Relaxed structures: Cs2LiYI6

One point defect at a time was put into Cs2LiYI6: Li vacancy; Y-on-Li antisite. The perfect cell has 40 atoms. Its lattice was held, and the atoms relaxed.

A neutral Li vacancy in Cs2LiYI6 (Fm-3m), 40-atom cell, spin-polarized, relaxed in r2SCAN:
{"group": "Pm-3m", "cell": {"a": 12.013}, "sites": [["Cs", "8g", 0.2481, 0.2481, 0.2481], ["I", "6e", 0, 0, 0.2509], ["I", "6f", 0.249, 0.5, 0.5], ["I", "12h", 0, 0.252, 0.5], ["Li", "3c", 0, 0.5, 0.5], ["Y", "1b", 0.5, 0.5, 0.5], ["Y", "3d", 0, 0, 0.5]]}

A neutral Li vacancy in Cs2LiYI6 (Fm-3m), 40-atom cell, spin-polarized, relaxed in PBEsol:
{"group": "Pm-3m", "cell": {"a": 11.781}, "sites": [["Cs", "8g", 0.2478, 0.2478, 0.2478], ["I", "6e", 0, 0, 0.2484], ["I", "6f", 0.2474, 0.5, 0.5], ["I", "12h", 0, 0.2535, 0.5], ["Li", "3c", 0, 0.5, 0.5], ["Y", "1b", 0.5, 0.5, 0.5], ["Y", "3d", 0, 0, 0.5]]}

A neutral Y-on-Li antisite in Cs2LiYI6 (Fm-3m), 40-atom cell, spin-polarized, relaxed in r2SCAN:
{"group": "Pm-3m", "cell": {"a": 12.013}, "sites": [["Cs", "8g", 0.2543, 0.2543, 0.2543], ["I", "6e", 0, 0, 0.2508], ["I", "6f", 0.2495, 0.5, 0.5], ["I", "12h", 0, 0.2521, 0.5], ["Li", "3c", 0, 0.5, 0.5], ["Y", "1a", 0, 0, 0], ["Y", "1b", 0.5, 0.5, 0.5], ["Y", "3d", 0, 0, 0.5]]}

A neutral Y-on-Li antisite in Cs2LiYI6 (Fm-3m), 40-atom cell, spin-polarized, relaxed in PBEsol (doubtful):
{"group": "Pm-3m", "cell": {"a": 11.781}, "sites": [["Cs", "8g", 0.2548, 0.2548, 0.2548], ["I", "6e", 0, 0, 0.2503], ["I", "6f", 0.2478, 0.5, 0.5], ["I", "12h", 0, 0.2537, 0.5], ["Li", "3c", 0, 0.5, 0.5], ["Y", "1a", 0, 0, 0], ["Y", "1b", 0.5, 0.5, 0.5], ["Y", "3d", 0, 0, 0.5]]}
